Crystal record: ZrTaNbMo3C6 (Pm)

This crystal was derived from ZrTa2Mo3C6 (P2/m; itself made from TaC by substitution) by replacing 50% of the Ta by Nb in an ordered pattern.

The geometry is from PBEsol (VASP, 520 eV cutoff) under symmetry constraints. Values from the machine-learned potential MACE-MPA-0 follow a separate relaxation.

Computing times, on virtual CPUs of a shared server
Method | k-points | One run
PBEsol (VASP) | 6×11×4 | 3.1 min on 8 CPUs
rSCAN (VASP) | 6×11×4 | 3 min on 16 CPUs
MACE-MPA-0 | n/a | under 1 s on 1 CPU
One run is the wall time to compute the 12-atom cell from scratch, at fixed geometry with those k-points, plus any analysis of its bands, orbitals and charges, which differs between methods.

A machine-learned potential finds that this structure, once disturbed, distorts and gains at least 12 meV per atom. The density of states is a broadened average over interpolated bands, and can be 20% or more from the value at the Fermi level itself. The formation energy's elemental references include diamond-cubic C.

Monoclinic, Pm (No. 6), with a = 5.421 Å, b = 3.121 Å, c = 7.677 Å, β = 90.2°
C 1a (0.163, 0, 0.327), 1b (0.676, 1/2, 0.330), 1a (0.838, 0, 0.673), 1b (0.002, 1/2, 0.000), 1b (0.322, 1/2, 0.672), 1a (0.498, 0, 0.999)
Zr 1a (0.500, 0, 0.502)
Mo 1b (0.352, 1/2, 0.164), 1b (0.653, 1/2, 0.839), 1b (0.998, 1/2, 0.496)
Nb 1a (0.835, 0, 0.163)
Ta 1a (0.162, 0, 0.835)

Property | Method and value
Formation energy (eV/atom) | PBEsol gives −0.336, MACE-MPA-0 gives −0.276
Volume per atom (Å³) | PBEsol gives 10.83, MACE-MPA-0 gives 11.16
Density of states within 0.4 eV of E_F (states/eV per atom) | PBEsol gives 0.42

It has no band gap in PBEsol, and the states at the Fermi level are mainly Mo d.

At 0 K, MACE-MPA-0 finds it unstable, with imaginary vibration at the zone centre (down to 78i cm⁻¹).